Relaxed structures: ZrB2

In ZrB2, every Zr atom was replaced by Sc, Ti or Hf. Each began in the structure of ZrB2, and the atoms and the lattice relaxed within its symmetry.

TiB2 (P6/mmm), held on the lattice of ZrB2, relaxed in PBEsol (Quantum ESPRESSO):
{"group": "P6/mmm", "cell": {"a": 3.155, "c": 3.506}, "sites": [["B", "2d", "1/3", "2/3", 0.5], ["Ti", "1a", 0, 0, 0]]}
